Crystal record: W3Mo3Co7 (R3m)

This crystal was built from Nb3Mo3Co7 (R3m; itself made from Mo6Co7 by substitution) by replacing Nb by W.

Structure relaxed by LDA in a DFT program. Relaxed separately: the machine-learned potential MACE-MPA-0 and r2SCAN.

Computing times, on virtual CPUs of a shared Intel Xeon (Granite Rapids) server
Method | k-points | One run
LDA | 8×8×8 | 2.1 min on 16 CPUs
r2SCAN | 8×8×8 | 1.7 min on 16 CPUs
MACE-MPA-0 | n/a | under 1 s on 1 CPU
One run is the wall time to compute the 13-atom cell from scratch, at fixed geometry with those k-points, plus any analysis of its bands, orbitals and charges, which differs between methods.

The density of states is a broadened average over interpolated bands, and can be 20% or more from the value at the Fermi level itself. Bulk W3Mo3Co7 was computed with parallel spins. At its relaxed geometry under LDA, one antiparallel start ends within 15 meV per magnetic atom, so the true order is left open.

The crystal is trigonal (R3m). Its primitive cell in POSCAR format:
W3Mo3Co7
1.0
0 -4.0324 -2.3281
0 4.0324 -2.3281
8.3317 1.3442 2.3281
Co W Mo
7 3 3
Direct
0.32 0.9094 0.2295
0.1808 0.0904 0.7706
0.0002 0.0001 0.0003
0.8189 0.9094 0.2295
0.6803 0.0904 0.7706
0.6803 0.5899 0.7706
0.32 0.4106 0.2295
0.6943 0.3472 0.0415
0.6694 0.8347 0.5041
0.3054 0.6527 0.958
0.3305 0.1653 0.4958
0.0979 0.549 0.6469
0.902 0.451 0.353

Property | Method and value
Formation energy (eV/atom) | LDA gives −0.115, MACE-MPA-0 gives −0.033
Spin moment per atom (μB) | LDA gives 0.06, r2SCAN gives 0.86
Volume per atom (Å³) | LDA gives 12.03, MACE-MPA-0 gives 12.58
Bulk modulus (GPa) | MACE-MPA-0 gives 245
Density of states within 0.4 eV of E_F (states/eV per atom) | LDA gives 1.10, r2SCAN gives 1.04

It has no band gap in LDA, and the states at the Fermi level are mainly Co d.

At 0 K, MACE-MPA-0 finds no imaginary vibration in a supercell of 52 atoms.